Relaxed structures: W3MoSe4Te4

In W3MoSe4Te4, one Te atom in 8 (site 3 of 4) was replaced by Cl or As. All runs used one cell of 24 atoms, in which the atoms and the lattice relaxed.

W3MoSe4Te4 (Pm), relaxed in optB88-vdW (CP2K):
{"group": "Pm", "cell": {"a": 6.141, "b": 3.447, "c": 14.588, "beta": 96.7}, "sites": [["Mo", "1b", 0.932, 0.5, 0.4868], ["Se", "1a", 0.1983, 0, 0.5828], ["Se", "1a", 0.7948, 0, 0.3646], ["Se", "1b", 0.1343, 0.5, 0.8634], ["Se", "1b", 0.8547, 0.5, 0.0823], ["Te", "1a", 0.3759, 0, 0.1407], ["Te", "1a", 0.6422, 0, 0.8814], ["Te", "1b", 0.2938, 0.5, 0.3815], ["Te", "1b", 0.7059, 0.5, 0.6401], ["W", "1a", 0.0658, 0, 0.9863], ["W", "1a", 0.5669, 0, 0.4998], ["W", "1b", 0.4353, 0.5, 0.9997]]}

Cl substituting for Te (site 3 of 4) in W3MoSe4Te4 (Pm), 1 in 8, relaxed in r2SCAN+rVV10 (our DFT code):
24
Lattice="0 6.7647 0 -6.0353 3.3823 -0.0741 0.1348 -3.3823 14.1414" pbc="T T T"
W -3.01 1.842 0.036
W -3.01 4.923 0.036
W -5.298 3.382 0.122
W -5.201 6.765 0.204
Cl -1.701 6.765 1.366
Te -1.575 3.382 1.783
Se -4.666 5.036 1.947
Se -4.666 8.493 1.947
Te -2.289 1.674 5.02
Te -2.289 5.091 5.02
Se -5.271 3.382 5.785
Se -5.269 6.765 5.79
W -2.938 0 7.033
W -2.928 3.382 7.001
Mo -0.696 1.685 7.223
Mo -0.696 5.079 7.223
Te -4.398 1.701 8.69
Te -4.398 5.064 8.69
Se -1.342 0 8.974
Se -1.343 3.382 8.96
Te -3.585 0 12.099
Te -3.443 3.382 12.221
Se -0.52 -1.633 12.958
Se -0.52 1.633 12.958

Cl substituting for Te (site 3 of 4) in W3MoSe4Te4 (Pm), 1 in 8, relaxed in rVV10 (our DFT code):
24
Lattice="0 6.8709 0 -6.1176 3.4355 -0.2424 0.5306 -3.4355 14.168" pbc="T T T"
W -3.248 1.87 -0.069
W -3.248 5.001 -0.069
W -5.564 3.435 -0.031
W -5.467 6.871 0.055
Cl -1.945 6.871 1.327
Te -1.847 3.435 1.739
Se -4.964 5.116 1.848
Se -4.964 8.626 1.848
Te -1.865 1.698 4.945
Te -1.865 5.173 4.945
Se -4.913 3.435 5.638
Se -4.913 6.871 5.641
W -2.565 3.435 6.942
W -2.577 0 6.976
Mo -0.315 1.71 7.234
Mo -0.315 5.161 7.234
Te -4.106 1.728 8.619
Te -4.106 5.143 8.619
Se -1.016 0 9.002
Se -1.014 3.435 8.985
Te -3.38 0 11.968
Te -3.235 3.435 12.096
Se -0.289 -1.66 12.923
Se -0.289 1.66 12.923

Cl substituting for Te (site 3 of 4) in W3MoSe4Te4 (Pm), 1 in 8, relaxed in optB88-vdW (CP2K):
24
Lattice="0 6.8672 0 -6.0887 3.4336 -0.0644 0.1103 -3.4336 14.3786" pbc="T T T"
W -3.047 1.881 0.047
W -3.047 4.986 0.047
W -5.351 3.434 0.137
W -5.246 6.867 0.225
Cl -1.738 6.867 1.375
Te -1.594 3.434 1.832
Se -4.718 5.11 1.988
Se -4.718 8.624 1.988
Te -2.323 1.7 5.097
Te -2.323 5.167 5.097
Se -5.328 3.434 5.893
Se -5.325 6.867 5.899
W -2.962 0 7.149
W -2.952 3.434 7.119
Mo -0.712 1.711 7.345
Mo -0.712 5.156 7.345
Te -4.434 1.725 8.844
Te -4.434 5.142 8.844
Se -1.357 0 9.123
Se -1.359 3.434 9.108
Te -3.653 0 12.297
Te -3.498 3.434 12.436
Se -0.555 -1.654 13.191
Se -0.555 1.654 13.191

As substituting for Te (site 3 of 4) in W3MoSe4Te4 (Pm), 1 in 8, relaxed in r2SCAN+rVV10 (our DFT code):
24
Lattice="0 6.7831 0 -6.1037 3.3916 0.2292 -0.6214 -3.3916 13.6637" pbc="T T T"
W -3.632 5.125 0.28
W -3.632 8.441 0.28
W -5.858 6.783 0.536
W -5.858 3.392 0.56
As -2.089 6.783 1.546
Te -2.107 3.392 1.807
Se -5.174 5.091 2.285
Se -5.174 8.476 2.285
Te -2.244 1.668 4.795
Te -2.244 5.115 4.795
Se -5.234 3.392 5.731
Se -5.236 6.783 5.74
W -2.817 0 6.826
W -2.81 3.392 6.791
Mo -0.545 1.689 6.919
Mo -0.545 5.094 6.919
Te -4.201 1.703 8.546
Te -4.201 5.081 8.546
Se -1.146 0 8.688
Se -1.149 3.392 8.673
Te -4.965 3.392 11.937
Te -4.938 0 11.982
Se -1.886 -1.708 12.698
Se -1.886 1.708 12.698

As substituting for Te (site 3 of 4) in W3MoSe4Te4 (Pm), 1 in 8, relaxed in rVV10 (our DFT code):
24
Lattice="0 6.8907 0 -6.1961 3.4454 0.2487 -0.6725 -3.4454 13.7115" pbc="T T T"
W -3.67 5.209 0.265
W -3.67 8.573 0.265
W -5.925 6.891 0.531
W -5.925 3.445 0.555
As -2.1 6.891 1.566
Te -2.115 3.445 1.812
Se -5.232 5.171 2.314
Se -5.232 8.61 2.314
Te -2.32 1.694 4.815
Te -2.32 5.196 4.815
Se -5.361 3.445 5.77
Se -5.364 6.891 5.779
W -2.891 3.445 6.844
W -2.898 0 6.879
Mo -0.597 1.715 6.975
Mo -0.597 5.175 6.975
Te -4.299 1.729 8.63
Te -4.299 5.162 8.63
Se -1.206 0 8.778
Se -1.21 3.445 8.763
Te -5.064 3.445 11.937
Te -5.034 0 11.983
Se -1.935 -1.736 12.693
Se -1.935 1.736 12.693

As substituting for Te (site 3 of 4) in W3MoSe4Te4 (Pm), 1 in 8, relaxed in optB88-vdW (CP2K):
24
Lattice="0 6.8931 0 -6.1552 3.4466 0.2422 -0.6433 -3.4466 13.9922" pbc="T T T"
W -3.665 5.214 0.276
W -3.665 8.572 0.276
W -5.897 6.893 0.54
W -5.893 3.447 0.566
As -2.105 6.893 1.56
Te -2.125 3.447 1.837
Se -5.216 5.174 2.316
Se -5.216 8.613 2.316
Te -2.292 1.698 4.94
Te -2.292 5.195 4.94
Se -5.299 3.447 5.903
Se -5.301 6.893 5.909
W -2.847 0 7.006
W -2.841 3.447 6.976
Mo -0.567 1.717 7.103
Mo -0.567 5.176 7.103
Te -4.242 1.728 8.764
Te -4.242 5.165 8.764
Se -1.164 0 8.897
Se -1.168 3.447 8.884
Te -5.015 3.447 12.217
Te -4.98 0 12.27
Se -1.905 -1.739 13.001
Se -1.905 1.739 13.001
